Relaxed structures: FePtNi2

Films of FePtNi2 with (110) faces were cut to different thicknesses. Each has the bulk's composition, and bare surfaces. Indices refer to the conventional cell of the ordered crystal (Pmmm). On the tetragonal axes of the simpler crystal in which Fe and Pt aren't told apart, (110) is of the type {101}. The in-plane lattice was held at the bulk's, and all atoms relaxed.

The (110) surface of FePtNi2 (Pmmm), 4.2 Å film, spin-polarized, relaxed in PBEsol (VASP):
8
Lattice="5.2189 0 0 0 4.3736 0 0 0 15.0907" pbc="T T F"
Pt 0 2.83 6.449
Fe 2.609 2.845 6.545
Ni 1.354 0.648 6.591
Ni 3.864 0.648 6.591
Fe 2.609 1.265 8.546
Ni 1.354 3.462 8.5
Ni 3.864 3.462 8.5
Pt 0 1.28 8.641

The (110) surface of FePtNi2 (Pmmm), 6.3 Å film, spin-polarized, relaxed in PBEsol (VASP):
12
Lattice="5.2189 0 0 0 4.3736 0 0 0 17.1815" pbc="T T F"
Pt 0 2.819 6.466
Ni 1.349 0.616 6.572
Ni 3.87 0.616 6.572
Fe 2.609 2.824 6.554
Pt 0 1.282 8.591
Fe 2.609 1.282 8.591
Ni 1.387 3.469 8.591
Ni 3.832 3.469 8.591
Ni 1.349 1.948 10.61
Ni 3.87 1.948 10.61
Fe 2.609 4.114 10.627
Pt 0 4.119 10.716

The (110) surface of FePtNi2 (Pmmm), 8.4 Å film, spin-polarized, relaxed in PBEsol (VASP):
16
Lattice="5.2189 0 0 0 4.3736 0 0 0 19.2722" pbc="T T F"
Pt 0 2.796 6.459
Fe 2.609 2.809 6.541
Ni 1.359 0.599 6.58
Ni 3.86 0.599 6.58
Pt 0 1.274 8.596
Fe 2.609 1.259 8.597
Ni 1.388 3.436 8.584
Ni 3.83 3.436 8.584
Ni 1.388 1.956 10.688
Ni 3.83 1.956 10.688
Pt 0 4.118 10.677
Fe 2.609 4.133 10.676
Ni 1.359 0.42 12.692
Ni 3.86 0.42 12.692
Fe 2.609 2.584 12.731
Pt 0 2.596 12.813
